Relaxed structures: HfZrCl8

Biaxial strain was applied to HfZrCl8 in the (001) plane. Positive strain is tensile. Indices refer to the conventional cell of the ordered crystal (P2). The atoms and the rest of the lattice relaxed, so that the only stress is the imposed one.

HfZrCl8 (P2), relaxed in rev-vdW-DF2 (CP2K):
{"group": "P2", "cell": {"a": 6.184, "b": 7.362, "c": 6.286, "beta": 108.71}, "sites": [["Cl", "2e", 0.2337, 0.8656, 0.7542], ["Cl", "2e", 0.2435, 0.3923, 0.7315], ["Cl", "2e", 0.2518, 0.6109, 0.2694], ["Cl", "2e", 0.2655, 0.1322, 0.2397], ["Hf", "1b", 0, 0.6652, 0.5], ["Zr", "1d", 0.5, 0.3327, 0.5]]}

HfZrCl8 (P2), -1.5% biaxial strain in the (001) plane, relaxed in PBE+D3(BJ) (VASP):
{"group": "P2", "cell": {"a": 6.1, "b": 7.283, "c": 6.336, "beta": 108.08}, "sites": [["Cl", "2e", 0.2339, 0.8686, 0.7525], ["Cl", "2e", 0.2411, 0.3915, 0.7296], ["Cl", "2e", 0.2555, 0.6109, 0.2714], ["Cl", "2e", 0.2654, 0.1303, 0.2419], ["Hf", "1b", 0, 0.667, 0.5], ["Zr", "1d", 0.5, 0.3304, 0.5]]}

HfZrCl8 (P2), -1.5% biaxial strain in the (001) plane, relaxed in rev-vdW-DF2 (CP2K):
{"group": "P2", "cell": {"a": 6.091, "b": 7.249, "c": 6.309, "beta": 108.25}, "sites": [["Cl", "2e", 0.2363, 0.8698, 0.7535], ["Cl", "2e", 0.241, 0.3909, 0.732], ["Cl", "2e", 0.2549, 0.6124, 0.2693], ["Cl", "2e", 0.2621, 0.1283, 0.2397], ["Hf", "1b", 0, 0.6676, 0.5], ["Zr", "1d", 0.5, 0.3294, 0.5]]}

HfZrCl8 (P2), +1.5% biaxial strain in the (001) plane, relaxed in rev-vdW-DF2 (CP2K):
{"group": "P2", "cell": {"a": 6.272, "b": 7.47, "c": 6.277, "beta": 109.26}, "sites": [["Cl", "2e", 0.2388, 0.8629, 0.2686], ["Cl", "2e", 0.2451, 0.1392, 0.769], ["Cl", "2e", 0.269, 0.6065, 0.7539], ["Cl", "2e", 0.2698, 0.3904, 0.2489], ["Hf", "1c", 0.5, 0.3383, 0], ["Zr", "1d", 0.5, 0.6636, 0.5]]}

HfZrCl8 (P2), +3% biaxial strain in the (001) plane, relaxed in PBE+D3(BJ) (VASP):
{"group": "P2", "cell": {"a": 6.294, "b": 7.616, "c": 6.379, "beta": 109.75}, "sites": [["Cl", "2e", 0.2392, 0.855, 0.2747], ["Cl", "2e", 0.2442, 0.1464, 0.7737], ["Cl", "2e", 0.2723, 0.605, 0.7511], ["Cl", "2e", 0.2726, 0.3928, 0.2464], ["Hf", "1c", 0.5, 0.3429, 0], ["Zr", "1d", 0.5, 0.6586, 0.5]]}

HfZrCl8 (P2), +3% biaxial strain in the (001) plane, relaxed in rev-vdW-DF2 (CP2K):
{"group": "P2", "cell": {"a": 6.262, "b": 7.58, "c": 6.37, "beta": 109.81}, "sites": [["Cl", "2e", 0.2374, 0.8574, 0.2718], ["Cl", "2e", 0.2437, 0.1447, 0.7718], ["Cl", "2e", 0.2697, 0.6054, 0.7514], ["Cl", "2e", 0.2703, 0.3916, 0.2461], ["Hf", "1c", 0.5, 0.3421, 0], ["Zr", "1d", 0.5, 0.6597, 0.5]]}

HfZrCl8 (P2), +3% biaxial strain in the (001) plane, other dimensions held, relaxed in PBE+D3(BJ) (VASP):
{"group": "P2", "cell": {"a": 6.337, "b": 7.616, "c": 6.379, "beta": 109.14}, "sites": [["Cl", "2e", 0.241, 0.8547, 0.2778], ["Cl", "2e", 0.2462, 0.1467, 0.7767], ["Cl", "2e", 0.2744, 0.6049, 0.7533], ["Cl", "2e", 0.2745, 0.3929, 0.2486], ["Hf", "1c", 0.5, 0.3429, 0], ["Zr", "1d", 0.5, 0.6586, 0.5]]}

HfZrCl8 (P2), +3% biaxial strain in the (001) plane, other dimensions held, relaxed in rev-vdW-DF2 (CP2K):
{"group": "P2", "cell": {"a": 6.307, "b": 7.58, "c": 6.37, "beta": 109.26}, "sites": [["Cl", "2e", 0.2392, 0.8571, 0.2746], ["Cl", "2e", 0.2456, 0.145, 0.7745], ["Cl", "2e", 0.2718, 0.6053, 0.7534], ["Cl", "2e", 0.2723, 0.3917, 0.248], ["Hf", "1c", 0.5, 0.3421, 0], ["Zr", "1d", 0.5, 0.6598, 0.5]]}
